Relaxed structures: Sc2InAlN4

A uniaxial stress strained Sc2InAlN4 along [100]. Positive strain is tensile. Indices refer to the conventional cell of the ordered crystal (C2/m). The atoms and the rest of the lattice relaxed, so that the only stress is the imposed one.

Sc2InAlN4 (C2/m), +0.8% uniaxial strain along [100], relaxed in PBE (VASP):
{"group": "C2/m", "cell": {"a": 10.436, "b": 3.178, "c": 5.517, "beta": 100.88}, "sites": [["Al", "2b", 0, 0.5, 0], ["In", "2c", 0, 0, 0.5], ["N", "4i", 0.1183, 0, 0.8894], ["N", "4i", 0.1277, 0.5, 0.3542], ["Sc", "4i", 0.25, 0, 0.2465]]}

Sc2InAlN4 (C2/m), +1.6% uniaxial strain along [100], relaxed in PBE (VASP):
{"group": "C2/m", "cell": {"a": 10.519, "b": 3.177, "c": 5.508, "beta": 101.14}, "sites": [["Al", "2b", 0, 0.5, 0], ["In", "2c", 0, 0, 0.5], ["N", "4i", 0.1181, 0, 0.8889], ["N", "4i", 0.1278, 0.5, 0.354], ["Sc", "4i", 0.2498, 0, 0.2467]]}

Sc2InAlN4 (C2/m), +2.4% uniaxial strain along [100], relaxed in PBE (VASP):
{"group": "C2/m", "cell": {"a": 10.602, "b": 3.177, "c": 5.5, "beta": 101.43}, "sites": [["Al", "2b", 0, 0.5, 0], ["In", "2c", 0, 0, 0.5], ["N", "4i", 0.118, 0, 0.8883], ["N", "4i", 0.1279, 0.5, 0.3537], ["Sc", "4i", 0.2495, 0, 0.247]]}

Sc2InAlN4 (C2/m), +2.4% uniaxial strain along [100], other dimensions held, relaxed in PBE (VASP):
{"group": "C2/m", "cell": {"a": 10.602, "b": 3.18, "c": 5.531, "beta": 100.89}, "sites": [["Al", "2b", 0, 0.5, 0], ["In", "2c", 0, 0, 0.5], ["N", "4i", 0.118, 0, 0.8889], ["N", "4i", 0.128, 0.5, 0.3547], ["Sc", "4i", 0.2492, 0, 0.2465]]}
